Computed properties of SrMg3Si2 (Pn-3m)

This crystal was derived from Mg2Si (Fm-3m) by replacing 25% of the Mg by Sr in an ordered pattern.

Method
The geometry is from r2SCAN (VASP, 450 eV cutoff) under symmetry constraints. Single-point runs followed with the hybrid HSE06 (VASP). Values from PBEsol (VASP) follow a separate relaxation.

Computing times, on virtual CPUs of a shared AMD EPYC server
Method | k-points | One run
r2SCAN (VASP) | 4×4×4 | 2.1 min on 1 CPU
PBEsol (VASP) | 4×4×4 | 54 s on 1 CPU
LMBJ (VASP) | 4×4×4 | 3.4 min on 1 CPU
Hartree-Fock (VASP) | 3×3×3 | 17 min on 2 CPUs
HSE06 (VASP) | 3×3×3 | 6 min on 2 CPUs
One run is the wall time to compute the 12-atom cell from scratch, at fixed geometry with those k-points, plus any analysis of its bands, orbitals and charges, which differs between methods. Semilocal runs correct the energies, forces and stresses of Hartree-Fock (VASP) and HSE06 (VASP) for a coarse k-mesh, and a single run's time leaves them out.

The HSE06 k-mesh is coarse, which can put its gap about 0.05 eV off.

Structure
The crystal is cubic (Pn-3m). Its primitive cell in extended XYZ format, in Å:
12
Lattice="0 -6.7683 0 0 0 6.7683 -6.7683 0 0" pbc="T T T"
Sr -5.076 -5.076 1.692
Sr -1.692 -1.692 5.076
Mg -1.692 -5.076 5.076
Mg -1.692 -1.692 1.692
Mg -5.076 -1.692 5.076
Mg -5.076 -1.692 1.692
Mg -5.076 -5.076 5.076
Mg -1.692 -5.076 1.692
Si 0 0 0
Si -3.384 0 3.384
Si -3.384 -3.384 0
Si 0 -3.384 3.384

Properties
Property | Method and value
Band gap (eV) | r2SCAN gives 0.26, HSE06 gives 0.45, PBEsol gives 0.00
Formation energy (eV/atom) | r2SCAN gives −0.067, PBEsol gives −0.049
Volume per atom (Å³) | r2SCAN gives 25.84, PBEsol gives 25.45
Bulk modulus (GPa) | PBEsol gives 44
Harmonic-mean electron mass (m_e) | HSE06 gives 0.169
Shear modulus (GPa) | PBEsol gives 18

Hartree-Fock typically makes a semiconductor's gap 5.9 eV too wide. Hartree-Fock in the program VASP disagrees on the band gap, giving 4.68 eV.

Stability
At 0 K, r2SCAN finds no imaginary vibration at the zone centre. Its r2SCAN energy of mixing from Mg2Si and Sr2Si in the Fm-3m structure is +200 meV/atom.